Computed properties of Ba2SrCa15 (C2/m)

Ba2SrCa15 was modelled from Sr (Fm-3m) by replacing 83.3% of the Sr by Ca in an ordered pattern, then replacing 66.7% of the Sr by Ba in an ordered pattern.

Our DFT code relaxed the cell in r2SCAN, with our DFT code's soft PAW datasets, plane waves to 500 eV, Gaussian smearing of 0.1 eV. A copy was also relaxed with PBE (our DFT code) and the machine-learned potential MACE-MPA-0.

Computing times, on virtual CPUs of a shared Intel Xeon (Granite Rapids) server
Method | k-points | One run
r2SCAN (our DFT code) | 4×4×3 | 5.2 min on 2 CPUs
r2SCAN (VASP) | 4×4×3 | not given
PBE (our DFT code) | 4×4×3 | 55 s on 2 CPUs
MACE-MPA-0 | n/a | under 1 s on 1 CPU
One run is the wall time to compute the 18-atom cell from scratch, at fixed geometry with those k-points, plus any analysis of its bands, orbitals and charges, which differs between methods.

The density of states is a broadened average over interpolated bands, and can be 20% or more from the value at the Fermi level itself.

data_Ba2SrCa15
_symmetry_space_group_name_H-M 'C2/m'
_symmetry_Int_Tables_number 12
_cell_length_a 13.359
_cell_length_b 12.057
_cell_length_c 11.359
_cell_angle_alpha 90
_cell_angle_beta 115.16
_cell_angle_gamma 90
loop_
_atom_site_label
_atom_site_fract_x
_atom_site_fract_y
_atom_site_fract_z
Ca1 0.3313 0 0.1655
Ca2 0 0 0.5
Ca3 0 0.3253 0.5
Ca4 0.3354 0.3277 0.1656
Ca5 0.1663 0.1663 0.3307
Ca6 0 0.3315 0
Ba1 0.6654 0 0.3338
Sr1 0 0 0

Property | r2SCAN | PBE | MACE-MPA-0
Formation energy (eV/atom) | 0.021 | 0.020 | 0.018
Volume per atom (Å³) | 46.00 | 44.89 | 45.12
Bulk modulus (GPa) | n/a | n/a | 16
Density of states within 0.4 eV of E_F (states/eV per atom) | 1.14 | 1.27 | n/a

It has no band gap in r2SCAN, and the states at the Fermi level are mainly Ca d.

At 0 K, MACE-MPA-0 finds no imaginary vibration in a supercell of 72 atoms. In r2SCAN it is unstable against its elements.